Relaxed structures: BeF2

In BeF2, one Be atom in 9 was replaced by Ga, Sb or Au. All runs used one cell of 27 atoms, in which the atoms and the lattice relaxed.

Ga substituting for Be in BeF2 (P6222), 1 in 9, spin-polarized, relaxed in PBEsol (Quantum ESPRESSO):
27
Lattice="4.8748 0.0142 5.4921 -2.4621 4.2645 5.5255 -2.4497 -4.2145 5.4921" pbc="T T T"
Ga -0.942 2.304 3.68
F 1.437 -0.949 4.494
F -1.648 0.883 4.754
Be 2.296 -0.084 5.461
Be -2.485 -0.026 5.71
F 1.374 0.851 6.308
F -0.128 -2.869 6.409
F 3.098 -1.007 6.409
F -1.513 -0.747 6.688
Be 1.143 2.147 7.142
Be -0.998 -2.047 7.379
F -2.219 -2.895 7.846
F -0.139 2.004 7.999
F 2.349 2.417 8.098
F -2.607 2.511 8.228
F 2.317 -2.474 8.325
F -0.086 -1.647 8.58
Be -1.31 2.169 9.006
Be 1.182 -2.148 9.338
F -1.511 0.821 9.764
F 0.83 -3.442 10.116
F 1.624 -1.051 10.345
F -3.658 -0.402 10.498
Be -2.313 0.23 10.965
F -1.444 -0.865 11.656
F 1.383 0.835 12.036
Be 1.034 2.102 12.883

Sb substituting for Be in BeF2 (P6222), 1 in 9, spin-polarized, relaxed in PBEsol (Quantum ESPRESSO):
27
Lattice="5.347 0.1483 4.9037 -2.4724 4.2824 4.8399 -2.802 -4.5564 4.9037" pbc="T T T"
Sb -1.295 2.098 3.234
F -1.972 0.051 3.723
F 1.683 -0.808 3.929
Be 2.648 0.028 4.821
F -0.834 -3.43 5.717
F 3.49 -0.933 5.717
F 1.824 1 5.734
F -1.766 -1.073 6.006
Be 1.148 2.245 6.384
Be -1.059 -2.265 6.72
F -0.3 1.882 6.828
F 0.304 -1.774 7.276
F -2.693 2.422 7.416
F 2.695 -2.56 7.506
F 1.941 2.684 7.648
F -1.929 -2.81 7.892
Be -1.269 2.208 8.004
Be 1.358 -2.342 8.271
F -3.318 -0.406 8.383
F 0.832 -3.683 8.859
F -1.304 1.011 8.999
F 1.561 -1.341 9.447
Be -2.41 0.076 9.555
Be 2.599 -0.268 9.891
F -1.732 -1.133 10.269
F 1.858 0.94 10.541
Be 1.429 2.14 11.453

Au substituting for Be in BeF2 (P6222), 1 in 9, spin-polarized, relaxed in PBEsol (Quantum ESPRESSO):
27
Lattice="5.2681 0.128 4.8376 -2.4881 4.3095 4.8081 -2.7449 -4.4983 4.8376" pbc="T T T"
Au -1.26 2.141 3.209
F -1.891 0.17 3.583
F 1.687 -0.806 3.957
Be 2.662 0.069 4.794
F -1.034 -3.515 5.642
F 3.577 -0.853 5.642
F 1.872 1.027 5.747
F -1.847 -1.097 5.828
Be 1.155 2.215 6.438
Be -1.156 -2.273 6.573
F 0.258 -1.806 7
F -0.24 1.773 6.962
F 2.673 -2.513 7.328
F -2.643 2.434 7.385
F 1.986 2.708 7.672
F -1.946 -2.728 7.849
Be 1.317 -2.266 8.041
Be -1.265 2.206 8.052
F -3.297 -0.389 8.244
F 0.825 -3.573 8.707
F 1.454 -1.162 9.13
F -1.395 1.059 9.093
Be -2.508 0.068 9.52
Be 2.535 -0.175 9.654
F -1.834 -1.118 10.265
F 1.865 1.04 10.345
Be 1.43 2.203 11.299
